Relaxed structures: CrPt2Ni

In CrPt2Ni, every Pt atom was replaced by Pd, Ir or Au. Each began in the structure of CrPt2Ni, and the atoms and the lattice relaxed within its symmetry.

CrPd2Ni (started in I-4m2), spin-polarized, relaxed in r2SCAN (VASP) (doubtful):
{"group": "P-4m2", "cell": {"a": 3.752, "c": 7.773}, "sites": [["Cr", "1a", 0, 0, 0], ["Cr", "1c", 0.5, 0.5, 0.5], ["Ni", "2g", 0, 0.5, 0.2505], ["Pd", "1b", 0.5, 0.5, 0], ["Pd", "1d", 0, 0, 0.5], ["Pd", "2g", 0, 0.5, 0.75]]}

CrIr2Ni (I-4m2), spin-polarized, relaxed in r2SCAN (VASP):
{"group": "I-4m2", "cell": {"a": 3.687, "c": 7.669}, "sites": [["Cr", "2a", 0, 0, 0], ["Ir", "2b", 0, 0, 0.5], ["Ir", "2d", 0, 0.5, 0.75], ["Ni", "2c", 0, 0.5, 0.25]]}

CrAu2Ni (I-4m2), spin-polarized, relaxed in r2SCAN (VASP):
{"group": "I-4m2", "cell": {"a": 3.865, "c": 8.046}, "sites": [["Au", "2b", 0, 0, 0.5], ["Au", "2d", 0, 0.5, 0.75], ["Cr", "2a", 0, 0, 0], ["Ni", "2c", 0, 0.5, 0.25]]}

CrAu2Ni (I-4m2), held on the lattice of CrPt2Ni, spin-polarized, relaxed in PBEsol (VASP):
{"group": "I-4m2", "cell": {"a": 3.713, "c": 7.657}, "sites": [["Au", "2b", 0, 0, 0.5], ["Au", "2d", 0, 0.5, 0.75], ["Cr", "2a", 0, 0, 0], ["Ni", "2c", 0, 0.5, 0.25]]}

CrAu2Ni (I-4m2), held on the lattice of CrPt2Ni, spin-polarized, relaxed in r2SCAN (VASP):
{"group": "I-4m2", "cell": {"a": 3.756, "c": 7.794}, "sites": [["Au", "2b", 0, 0, 0.5], ["Au", "2d", 0, 0.5, 0.75], ["Cr", "2a", 0, 0, 0], ["Ni", "2c", 0, 0.5, 0.25]]}
